Relaxed structures: Pt7Ni

Biaxial strain was applied to Pt7Ni in the (001) plane. Positive strain is tensile. The atoms and the rest of the lattice relaxed, so that the only stress is the imposed one.

Pt7Ni (Fm-3m), -1% biaxial strain in the (001) plane, spin-polarized, relaxed in r2SCAN:
{"group": "I4/mmm", "cell": {"a": 5.463, "c": 7.903}, "sites": [["Ni", "2a", 0, 0, 0], ["Pt", "2b", 0, 0, 0.5], ["Pt", "4c", 0, 0.5, 0], ["Pt", "8f", 0.25, 0.25, 0.25]]}

Pt7Ni (Fm-3m), -1% biaxial strain in the (001) plane, spin-polarized, relaxed in PBEsol:
{"group": "I4/mmm", "cell": {"a": 5.427, "c": 7.851}, "sites": [["Ni", "2a", 0, 0, 0], ["Pt", "2b", 0, 0, 0.5], ["Pt", "4c", 0, 0.5, 0], ["Pt", "8f", 0.25, 0.25, 0.25]]}

Pt7Ni (Fm-3m), -1% biaxial strain in the (001) plane, spin-polarized, relaxed in r2SCAN+rVV10:
{"group": "I4/mmm", "cell": {"a": 5.442, "c": 7.872}, "sites": [["Ni", "2a", 0, 0, 0], ["Pt", "2b", 0, 0, 0.5], ["Pt", "4c", 0, 0.5, 0], ["Pt", "8f", 0.25, 0.25, 0.25]]}

Pt7Ni (Fm-3m), +1% biaxial strain in the (001) plane, spin-polarized, relaxed in r2SCAN:
{"group": "I4/mmm", "cell": {"a": 5.574, "c": 7.704}, "sites": [["Ni", "2a", 0, 0, 0], ["Pt", "2b", 0, 0, 0.5], ["Pt", "4c", 0, 0.5, 0], ["Pt", "8f", 0.25, 0.25, 0.25]]}

Pt7Ni (Fm-3m), +1% biaxial strain in the (001) plane, spin-polarized, relaxed in PBEsol:
{"group": "I4/mmm", "cell": {"a": 5.537, "c": 7.653}, "sites": [["Ni", "2a", 0, 0, 0], ["Pt", "2b", 0, 0, 0.5], ["Pt", "4c", 0, 0.5, 0], ["Pt", "8f", 0.25, 0.25, 0.25]]}

Pt7Ni (Fm-3m), +1% biaxial strain in the (001) plane, spin-polarized, relaxed in r2SCAN+rVV10:
{"group": "I4/mmm", "cell": {"a": 5.552, "c": 7.674}, "sites": [["Ni", "2a", 0, 0, 0], ["Pt", "2b", 0, 0, 0.5], ["Pt", "4c", 0, 0.5, 0], ["Pt", "8f", 0.25, 0.25, 0.25]]}

Pt7Ni (Fm-3m), +2% biaxial strain in the (001) plane, spin-polarized, relaxed in r2SCAN:
{"group": "I4/mmm", "cell": {"a": 5.629, "c": 7.6}, "sites": [["Ni", "2a", 0, 0, 0], ["Pt", "2b", 0, 0, 0.5], ["Pt", "4c", 0, 0.5, 0], ["Pt", "8f", 0.25, 0.25, 0.25]]}

Pt7Ni (Fm-3m), +2% biaxial strain in the (001) plane, spin-polarized, relaxed in PBEsol:
{"group": "I4/mmm", "cell": {"a": 5.592, "c": 7.55}, "sites": [["Ni", "2a", 0, 0, 0], ["Pt", "2b", 0, 0, 0.5], ["Pt", "4c", 0, 0.5, 0], ["Pt", "8f", 0.25, 0.25, 0.25]]}

Pt7Ni (Fm-3m), +2% biaxial strain in the (001) plane, spin-polarized, relaxed in r2SCAN+rVV10:
{"group": "I4/mmm", "cell": {"a": 5.607, "c": 7.569}, "sites": [["Ni", "2a", 0, 0, 0], ["Pt", "2b", 0, 0, 0.5], ["Pt", "4c", 0, 0.5, 0], ["Pt", "8f", 0.25, 0.25, 0.25]]}

Pt7Ni (Fm-3m), +2% biaxial strain in the (001) plane, spin-polarized, relaxed in HSE06:
{"group": "I4/mmm", "cell": {"a": 5.622, "c": 7.609}, "sites": [["Ni", "2a", 0, 0, 0], ["Pt", "2b", 0, 0, 0.5], ["Pt", "4c", 0, 0.5, 0], ["Pt", "8f", 0.25, 0.25, 0.25]]}

Pt7Ni (Fm-3m), +2% biaxial strain in the (001) plane, other dimensions held, spin-polarized, relaxed in r2SCAN:
{"group": "I4/mmm", "cell": {"a": 5.629, "c": 7.805}, "sites": [["Ni", "2a", 0, 0, 0], ["Pt", "2b", 0, 0, 0.5], ["Pt", "4c", 0, 0.5, 0], ["Pt", "8f", 0.25, 0.25, 0.25]]}

Pt7Ni (Fm-3m), +2% biaxial strain in the (001) plane, other dimensions held, spin-polarized, relaxed in PBEsol:
{"group": "I4/mmm", "cell": {"a": 5.592, "c": 7.753}, "sites": [["Ni", "2a", 0, 0, 0], ["Pt", "2b", 0, 0, 0.5], ["Pt", "4c", 0, 0.5, 0], ["Pt", "8f", 0.25, 0.25, 0.25]]}

Pt7Ni (Fm-3m), +2% biaxial strain in the (001) plane, other dimensions held, spin-polarized, relaxed in r2SCAN+rVV10:
{"group": "I4/mmm", "cell": {"a": 5.607, "c": 7.774}, "sites": [["Ni", "2a", 0, 0, 0], ["Pt", "2b", 0, 0, 0.5], ["Pt", "4c", 0, 0.5, 0], ["Pt", "8f", 0.25, 0.25, 0.25]]}
